Computed properties of Ba3Ce4O9 (R3)

Ba3Ce4O9 was modelled from Ba3La4O9 (R3) by replacing La by Ce.

We optimised the atoms and lattice with plane-wave PBEsol in VASP, keeping the symmetry. We then ran PBEsol+SOC (VASP) on the result. For comparison we relaxed it with the machine-learned potential MACE-MPA-0.

Computing times, on virtual CPUs of a shared Intel Xeon server
Method | k-points | One run
PBEsol (VASP) | 6×6×6 | 12 min on 16 CPUs
PBEsol+SOC (VASP) | 6×6×6 | 27 min on 16 CPUs
r2SCAN (VASP) | 6×6×6 | 23 min on 16 CPUs
mBEEF (VASP) | 6×6×6 | 55 min on 16 CPUs
HSE06 (VASP) | 3×3×3 | 1.7 h on 16 CPUs
MACE-MPA-0 | n/a | under 1 s on 1 CPU
One run is the wall time to compute the 16-atom cell from scratch, at fixed geometry with those k-points, plus any analysis of its bands, orbitals and charges, which differs between methods.

PBEsol often misses the gap of magnetic compounds like this one. PBEsol: Without U the 4f levels lie too near the Fermi level. Bulk Ba3Ce4O9 was computed with parallel spins. At its relaxed geometry under PBEsol, one antiparallel start ends about 25 meV per magnetic atom higher, and no other order was tried.

data_Ba3Ce4O9
_symmetry_space_group_name_H-M 'R3'
_symmetry_Int_Tables_number 146
_cell_length_a 6.214
_cell_length_b 6.214
_cell_length_c 26.009
_cell_angle_alpha 90
_cell_angle_beta 90
_cell_angle_gamma 120
loop_
_atom_site_label
_atom_site_fract_x
_atom_site_fract_y
_atom_site_fract_z
O1 0.017 0.5839 0.0306
O2 0.331 0.0803 0.2533
O3 0.5729 0.0081 0.1472
Ba1 0 0 0.0052
Ba2 0 0 0.1679
Ba3 0 0 0.575
Ce1 0 0 0.3046
Ce2 0 0 0.4306
Ce3 0 0 0.7421
Ce4 0 0 0.8698

Property | Method and value
Formation energy (eV/atom) | PBEsol gives −3.086, MACE-MPA-0 gives −3.160
Spin moment per atom (μB) | PBEsol gives 0.25, PBEsol+SOC gives 0.24
Volume per atom (Å³) | PBEsol gives 18.12, MACE-MPA-0 gives 19.01
Bulk modulus (GPa) | MACE-MPA-0 gives 78

It has no band gap in PBEsol.

At 0 K, MACE-MPA-0 finds no imaginary vibration in a supercell of 64 atoms.